InBN2 (Cm)

InBN2 was modelled from AlBN2 (Cm; itself made from BN by substitution) by replacing Al by In.

Method
The geometry is from rVV10 (420 eV cutoff) under symmetry constraints.

Computing times, on virtual CPUs of a shared Intel Xeon (Granite Rapids) server
Method | k-points | One run
rVV10 | 11×7×11 | 3 min on 6 CPUs
One run is the wall time to compute the 16-atom cell from scratch, at fixed geometry with those k-points, plus any analysis of its bands, orbitals and charges, which differs between methods.

An atom moved by 1.2 Å as the cell relaxed, so its bonds may not be those that it was built with. The cell's proportions changed by 38% as it relaxed. A machine-learned potential finds that this structure, once disturbed, distorts and gains at least 139 meV per atom. The density of states is a broadened average over interpolated bands, and can be 20% or more from the value at the Fermi level itself. The geometry comes from the rVV10 functional, which tends to make lattice constants too large, by up to about 3%.

Properties
Property | rVV10
Formation energy (eV/atom) | −0.014
Volume per atom (Å³) | 11.50
Density of states within 0.4 eV of E_F (states/eV per atom) | 0.23

It has no band gap in rVV10, and the states at the Fermi level are mainly N p.

Structure
The crystal is monoclinic (Cm). Its primitive cell in POSCAR format:
InBN2
1.0
0 2.7685 0
-0.388 0 4.4767
14.7803 -1.3842 0.7764
B N In
4 8 4
Direct
0.0354 0.2576 0.0708
0.9191 0.987 0.8383
0.8485 0.6187 0.697
0.3297 0.1276 0.6595
0.0153 0.5503 0.0305
0.7228 0.2212 0.4456
0.5489 0.1467 0.0978
0.1353 0.695 0.2705
0.8272 0.9544 0.6543
0.4324 0.1014 0.8648
0.3338 0.4477 0.6676
0.9007 0.6829 0.8014
0.1647 0.2141 0.3293
0.7513 0.728 0.5026
0.5776 0.7209 0.1552
0.4575 0.5466 0.9149